Crystal record: Ta2GaB (R3m)

This crystal was modelled from Ta2GaC (R3m) by replacing C by B.

How was it computed?
r2SCAN: meta-GGA DFT (our DFT code), gave the structure
HSE06: hybrid DFT (our DFT code), relaxed for itself
RPA@r2SCAN: random-phase approximation (VASP), at the r2SCAN geometry

Computing times, on virtual CPUs of a shared AMD EPYC server
Method | k-points | One run
r2SCAN (our DFT code) | 14×14×14 | 93 s on 1 CPU
r2SCAN+rVV10 (VASP) | 14×14×14 | not given
TM (VASP) | 14×14×14 | not given
HSE06 (our DFT code) | 11×11×11 | 33 s on 8 CPUs
RPA@r2SCAN (VASP) | n/a | not given
One run is the wall time to compute the 4-atom cell from scratch, at fixed geometry with those k-points, plus any analysis of its bands, orbitals and charges, which differs between methods. The RPA's time for a cell covers about twenty starts of its program, on the primitive cell and several k-meshes, which count as one run.

The RPA's numerical error is about 5 meV per atom in a crystal with a clear gap and 15 in one without, or at times three times that, so it doesn't resolve smaller differences. The Fermi velocity is from interpolated bands, which at times puts it 10 to 20% too low. HSE06 tends to make a metal's bands too wide and its moments too large, so a GGA is often nearer to measurement. The density of states is a broadened average over interpolated bands, and can be 20% or more from the value at the Fermi level itself.

What does the calculation predict?
Property | Method and value
Formation energy (eV/atom) | r2SCAN gives −0.508, HSE06 gives −0.571, RPA@r2SCAN gives −0.504
Volume per atom (Å³) | r2SCAN gives 14.86, HSE06 gives 14.88
Density of states at E_F (states/eV per atom) | r2SCAN gives 0.29, HSE06 gives 0.25
Highest phonon at Γ (cm⁻¹) | r2SCAN gives 705, HSE06 gives 720
Mean Fermi velocity (10⁵ m/s) | r2SCAN gives 5.4, HSE06 gives 6.0

It has no band gap in r2SCAN, and the states at the Fermi level are mainly Ta d. It has none in HSE06 either.

What is known of its stability?
At 0 K, r2SCAN finds no imaginary vibration at the zone centre.

Where are the atoms?
data_Ta2GaB
_symmetry_space_group_name_H-M 'R3m'
_symmetry_Int_Tables_number 160
_cell_length_a 3.164
_cell_length_b 3.164
_cell_length_c 20.568
_cell_angle_alpha 90
_cell_angle_beta 90
_cell_angle_gamma 120
loop_
_atom_site_label
_atom_site_fract_x
_atom_site_fract_y
_atom_site_fract_z
B1 0 0 0.6074
Ga1 0 0 0.4395
Ta1 0 0 0.0013
Ta2 0 0 0.2121